NaHgBr2 (R-3m)

This crystal was built from AgAuBr2 (R-3m; itself made from AgBr by substitution) by replacing Ag by Na, then replacing Au by Hg.

Structure relaxed by r2SCAN in the program VASP. Relaxed separately: PBEsol (VASP) and the machine-learned potential PET-OMat-S.

Computing times, on virtual CPUs of a shared Intel Xeon server
Method | k-points | One run
r2SCAN (VASP) | 10×10×10 | not given
r2SCAN (GPAW) | 10×10×10 | 5.5 min on 8 CPUs
PBEsol (VASP) | 10×10×10 | not given
LAK (VASP) | 10×10×10 | not given
PET-OMat-S | n/a | under 1 s on 1 CPU
One run is the wall time to compute the 4-atom cell from scratch, at fixed geometry with those k-points, plus any analysis of its bands, orbitals and charges, which differs between methods.

A machine-learned potential finds that this structure, once disturbed, distorts and gains at least 115 meV per atom. The formation energy's elemental references include the Br2 molecule. The Fermi velocity is from interpolated bands, which at times puts it 10 to 20% too low. The density of states is a broadened average over interpolated bands, and can be 20% or more from the value at the Fermi level itself.

Formation energy (eV/atom): r2SCAN gives −0.995, PBEsol gives −0.865, PET-OMat-S gives −0.898
Volume per atom (Å³): r2SCAN gives 28.54, PBEsol gives 27.68, PET-OMat-S gives 30.04
Bulk modulus (GPa): PET-OMat-S gives 20
Density of states at E_F (states/eV per atom): r2SCAN gives 0.99, PBEsol gives 0.94
Highest phonon at Γ (cm⁻¹): PET-OMat-S gives 129
Mean Fermi velocity (10⁵ m/s): r2SCAN gives 1.8, PBEsol gives 2.0

It has no band gap in r2SCAN, and the states at the Fermi level are mainly Hg s and Br p.

At 0 K, local-orbital PBEsol in the program SIESTA finds no imaginary vibration at the zone centre, though PET-OMat-S finds it unstable, with imaginary vibration in a supercell of 16 atoms (down to 41i cm⁻¹).

Trigonal, R-3m (No. 166, hexagonal axes), with a = 4.301 Å, c = 21.382 Å
Br 6c (0, 0, 0.2576)
Na 3a (0, 0, 0)
Hg 3b (0, 0, 1/2)